Cd4Te3S (Pm-3m)

This crystal was derived from CdTe (Fm-3m) by replacing 25% of the Te by S in an ordered pattern.

How was it computed?
r2SCAN: meta-GGA DFT (VASP), gave the structure
PBEsol: plane-wave DFT (GPAW), relaxed for itself
PET-OMat-S: machine-learned potential, relaxed for itself

Computing times, on virtual CPUs of a shared server
Method | k-points | One run
r2SCAN (VASP) | 6×6×6 | not given
PBEsol (GPAW) | 6×6×6 | 69 s on 2 CPUs
PET-OMat-S | n/a | under 1 s on 1 CPU
One run is the wall time to compute the 8-atom cell from scratch, at fixed geometry with those k-points, plus any analysis of its bands, orbitals and charges, which differs between methods.

A machine-learned potential finds that this structure, once disturbed, distorts and gains at least 108 meV per atom. The formation energy's elemental references include the S8 molecule.

Where are the atoms?
The crystal is cubic (Pm-3m). Its primitive cell in extended XYZ format, in Å:
8
Lattice="0 0 5.9519 -4.2086 4.2086 0 -4.2086 -4.2086 0" pbc="T T T"
Cd 0 0 0
Cd -4.209 0 0
Cd -2.104 -2.104 2.976
Cd -2.104 2.104 2.976
S -4.209 0 2.976
Te 0 0 2.976
Te -2.104 2.104 0
Te -2.104 -2.104 0

What does the calculation predict?
Property | r2SCAN | PBEsol | PET-OMat-S
Formation energy (eV/atom) | −0.404 | −0.265 | −0.281
Volume per atom (Å³) | 26.36 | 25.14 | 27.03
Bulk modulus (GPa) | n/a | n/a | 49

It has no band gap in r2SCAN.

What is known of its stability?
At 0 K, PET-OMat-S finds it unstable, with imaginary vibration at the zone centre (down to 85i cm⁻¹).